Relaxed structures: GeSiO4

Hydrostatic pressure was applied to GeSiO4. The atoms and the lattice relaxed at each pressure.

GeSiO4 (Ima2), unstable to distortion according to a learned potential, relaxed in PBE (Quantum ESPRESSO):
{"group": "Ima2", "cell": {"a": 5.429, "b": 9.224, "c": 10.04}, "sites": [["Ge", "4b", 0.25, 0.6014, 0.6607], ["O", "4a", 0, 0, 0.2182], ["O", "4a", 0, 0, 0.8045], ["O", "4b", 0.25, 0.6443, 0.4911], ["O", "4b", 0.25, 0.732, 0.24], ["Si", "4b", 0.25, 0.5918, 0.3356]]}

GeSiO4 (Ima2), at 1.5 GPa, relaxed in PBE (Quantum ESPRESSO):
{"group": "Ima2", "cell": {"a": 5.481, "b": 9.351, "c": 7.875}, "sites": [["Ge", "4b", 0.25, 0.5793, 0.7084], ["O", "4a", 0, 0, 0.3103], ["O", "4a", 0, 0, 0.7112], ["O", "4b", 0.25, 0.542, 0.4921], ["O", "4b", 0.25, 0.7379, 0.2392], ["Si", "4b", 0.25, 0.5704, 0.2888]]}

GeSiO4 (Ima2), at 3 GPa, relaxed in PBE (Quantum ESPRESSO):
{"group": "Ima2", "cell": {"a": 5.482, "b": 9.246, "c": 7.636}, "sites": [["Ge", "4b", 0.25, 0.0768, 0.7129], ["O", "4a", 0, 0, 0.2012], ["O", "4a", 0, 0, 0.8202], ["O", "4b", 0.25, 0.0316, 0.492], ["O", "4b", 0.25, 0.2382, 0.2397], ["Si", "4b", 0.25, 0.0681, 0.284]]}

GeSiO4 (Ima2), at 6 GPa, relaxed in PBE (Quantum ESPRESSO):
{"group": "Ima2", "cell": {"a": 5.488, "b": 9.06, "c": 7.385}, "sites": [["Ge", "4b", 0.25, 0.5731, 0.7161], ["O", "4a", 0, 0, 0.3294], ["O", "4a", 0, 0, 0.691], ["O", "4b", 0.25, 0.5173, 0.4912], ["O", "4b", 0.25, 0.7388, 0.2434], ["Si", "4b", 0.25, 0.5646, 0.2788]]}
